Relaxed structures: Mg7Al

In Mg7Al, every Al atom was replaced by Li or Sn. Each began in the structure of Mg7Al, and the atoms and the lattice relaxed within its symmetry.

Mg7Al (P-6m2), relaxed in vdW-DF-cx (SIESTA) (doubtful: the k-mesh, or the interpolation on it, may be too coarse):
{"group": "P-6m2", "cell": {"a": 6.347, "c": 5.051}, "sites": [["Al", "1a", 0, 0, 0], ["Mg", "1d", "1/3", "2/3", 0.5], ["Mg", "3j", 0.0005, 0.5002, 0], ["Mg", "3k", 0.3309, 0.1654, 0.5]]}

Mg7Li (P-6m2), relaxed in vdW-DF-cx (SIESTA):
{"group": "P-6m2", "cell": {"a": 6.377, "c": 5.1}, "sites": [["Li", "1a", 0, 0, 0], ["Mg", "1d", "1/3", "2/3", 0.5], ["Mg", "3j", 0.5002, 0.0004, 0], ["Mg", "3k", 0.3291, 0.1646, 0.5]]}

Mg7Sn (P-6m2), relaxed in vdW-DF-cx (SIESTA) (doubtful: the k-mesh, or the interpolation on it, may be too coarse):
{"group": "P-6m2", "cell": {"a": 6.316, "c": 5.332}, "sites": [["Mg", "1d", "1/3", "2/3", 0.5], ["Mg", "3j", 0.0014, 0.5007, 0], ["Mg", "3k", 0.3358, 0.1679, 0.5], ["Sn", "1a", 0, 0, 0]]}

Mg7Sn (P-6m2), held on the lattice of Mg7Al, relaxed in PBEsol (VASP) (doubtful: the k-mesh, or the interpolation on it, may be too coarse):
{"group": "P-6m2", "cell": {"a": 6.306, "c": 5.008}, "sites": [["Mg", "1d", "1/3", "2/3", 0.5], ["Mg", "3j", 0.0013, 0.5007, 0], ["Mg", "3k", 0.3391, 0.1695, 0.5], ["Sn", "1a", 0, 0, 0]]}

Mg7Sn (P-6m2), held on the lattice of Mg7Al, relaxed in vdW-DF-cx (SIESTA) (doubtful: the k-mesh, or the interpolation on it, may be too coarse):
{"group": "P-6m2", "cell": {"a": 6.347, "c": 5.051}, "sites": [["Mg", "1d", "1/3", "2/3", 0.5], ["Mg", "3j", 0.0014, 0.5007, 0], ["Mg", "3k", 0.3404, 0.1702, 0.5], ["Sn", "1a", 0, 0, 0]]}
